Relaxed structures: WMo2N3

A uniaxial stress strained WMo2N3 along [0001]. Positive strain is tensile. The atoms and the rest of the lattice relaxed, so that the only stress is the imposed one.

WMo2N3 (P-3m1), -1% uniaxial strain along [0001], relaxed in r2SCAN (VASP):
{"group": "P-3m1", "cell": {"a": 2.857, "c": 16.983}, "sites": [["Mo", "1a", 0, 0, 0], ["Mo", "1b", 0, 0, 0.5], ["Mo", "2c", 0, 0, 0.1653], ["N", "2d", "1/3", "2/3", 0.0831], ["N", "2d", "1/3", "2/3", 0.4158], ["N", "2d", "1/3", "2/3", 0.7498], ["W", "2c", 0, 0, 0.3328]]}

WMo2N3 (P-3m1), -1% uniaxial strain along [0001], relaxed in PBEsol (VASP):
{"group": "P-3m1", "cell": {"a": 2.841, "c": 16.859}, "sites": [["Mo", "1a", 0, 0, 0], ["Mo", "1b", 0, 0, 0.5], ["Mo", "2c", 0, 0, 0.1653], ["N", "2d", "1/3", "2/3", 0.083], ["N", "2d", "1/3", "2/3", 0.4161], ["N", "2d", "1/3", "2/3", 0.7502], ["W", "2c", 0, 0, 0.3328]]}

WMo2N3 (P-3m1), +1% uniaxial strain along [0001], relaxed in r2SCAN (VASP):
{"group": "P-3m1", "cell": {"a": 2.84, "c": 17.326}, "sites": [["Mo", "1a", 0, 0, 0], ["Mo", "1b", 0, 0, 0.5], ["Mo", "2c", 0, 0, 0.1653], ["N", "2d", "1/3", "2/3", 0.0832], ["N", "2d", "1/3", "2/3", 0.4156], ["N", "2d", "1/3", "2/3", 0.7496], ["W", "2c", 0, 0, 0.3327]]}

WMo2N3 (P-3m1), +1% uniaxial strain along [0001], relaxed in PBEsol (VASP):
{"group": "P-3m1", "cell": {"a": 2.824, "c": 17.2}, "sites": [["Mo", "1a", 0, 0, 0], ["Mo", "1b", 0, 0, 0.5], ["Mo", "2c", 0, 0, 0.1653], ["N", "2d", "1/3", "2/3", 0.083], ["N", "2d", "1/3", "2/3", 0.416], ["N", "2d", "1/3", "2/3", 0.7501], ["W", "2c", 0, 0, 0.3327]]}

WMo2N3 (P-3m1), +2% uniaxial strain along [0001], relaxed in r2SCAN (VASP):
{"group": "P-3m1", "cell": {"a": 2.833, "c": 17.498}, "sites": [["Mo", "1a", 0, 0, 0], ["Mo", "1b", 0, 0, 0.5], ["Mo", "2c", 0, 0, 0.1653], ["N", "2d", "1/3", "2/3", 0.0832], ["N", "2d", "1/3", "2/3", 0.4157], ["N", "2d", "1/3", "2/3", 0.7495], ["W", "2c", 0, 0, 0.3327]]}

WMo2N3 (P-3m1), +2% uniaxial strain along [0001], relaxed in PBEsol (VASP):
{"group": "P-3m1", "cell": {"a": 2.817, "c": 17.37}, "sites": [["Mo", "1a", 0, 0, 0], ["Mo", "1b", 0, 0, 0.5], ["Mo", "2c", 0, 0, 0.1653], ["N", "2d", "1/3", "2/3", 0.083], ["N", "2d", "1/3", "2/3", 0.416], ["N", "2d", "1/3", "2/3", 0.7501], ["W", "2c", 0, 0, 0.3327]]}

WMo2N3 (P-3m1), +2% uniaxial strain along [0001], other dimensions held, relaxed in r2SCAN (VASP):
{"group": "P-3m1", "cell": {"a": 2.849, "c": 17.498}, "sites": [["Mo", "1a", 0, 0, 0], ["Mo", "1b", 0, 0, 0.5], ["Mo", "2c", 0, 0, 0.1653], ["N", "2d", "1/3", "2/3", 0.0832], ["N", "2d", "1/3", "2/3", 0.4156], ["N", "2d", "1/3", "2/3", 0.7494], ["W", "2c", 0, 0, 0.3327]]}

WMo2N3 (P-3m1), +2% uniaxial strain along [0001], other dimensions held, relaxed in PBEsol (VASP):
{"group": "P-3m1", "cell": {"a": 2.833, "c": 17.37}, "sites": [["Mo", "1a", 0, 0, 0], ["Mo", "1b", 0, 0, 0.5], ["Mo", "2c", 0, 0, 0.1653], ["N", "2d", "1/3", "2/3", 0.0831], ["N", "2d", "1/3", "2/3", 0.4159], ["N", "2d", "1/3", "2/3", 0.7499], ["W", "2c", 0, 0, 0.3327]]}
